Orthorhombic Ti6CN5 from first principles

The starting structure is that of TiN (Fm-3m), with 1/6 of the N replaced by C in one ordered arrangement.

We optimised the atoms and lattice with plane-wave PBE, keeping the symmetry. For comparison we relaxed it with the machine-learned potential SevenNet-0 and r2SCAN.

Computing times, on virtual CPUs of a shared Intel Xeon (Granite Rapids) server
Method | k-points | One run
PBE | 8×8×5 | 89 s on 2 CPUs
r2SCAN | 8×8×5 | 97 s on 1 CPU
SevenNet-0 | n/a | under 1 s on 1 CPU
One run is the wall time to compute the 12-atom cell from scratch, at fixed geometry with those k-points, plus any analysis of its bands, orbitals and charges, which differs between methods.

The density of states is a broadened average over interpolated bands, and can be 20% or more from the value at the Fermi level itself. The formation energy's elemental references include diamond-cubic C.

The crystal is orthorhombic (Cmmm). Its primitive cell in extended XYZ format, in Å:
12
Lattice="-4.2551 0 0 0 0 -4.2561 2.1276 -6.4044 0" pbc="T T T"
C -2.128 0 0
N 0 -4.254 -2.128
N 0 -2.14 0
N 0 0 -2.128
N -2.128 -4.265 0
N -2.128 -2.15 -2.128
Ti 0 0 0
Ti -2.128 -4.286 -2.128
Ti -2.128 -2.105 0
Ti -2.128 0 -2.128
Ti 0 -4.299 0
Ti 0 -2.118 -2.128

Formation energy (eV/atom): PBE gives −1.598, SevenNet-0 gives −1.663, r2SCAN gives −1.821
Volume per atom (Å³): PBE gives 9.67, SevenNet-0 gives 9.68, r2SCAN gives 9.58
Bulk modulus (GPa): PBE gives 274, SevenNet-0 gives 277
Density of states within 0.4 eV of E_F (states/eV per atom): PBE gives 0.38, r2SCAN gives 0.37
Shear modulus (GPa): PBE gives 196, SevenNet-0 gives 154
Highest phonon at Γ (cm⁻¹): PBE gives 628, SevenNet-0 gives 576

It has no band gap in PBE, and the states at the Fermi level are mainly Ti d.

At 0 K, PBE finds no imaginary vibration at the zone centre.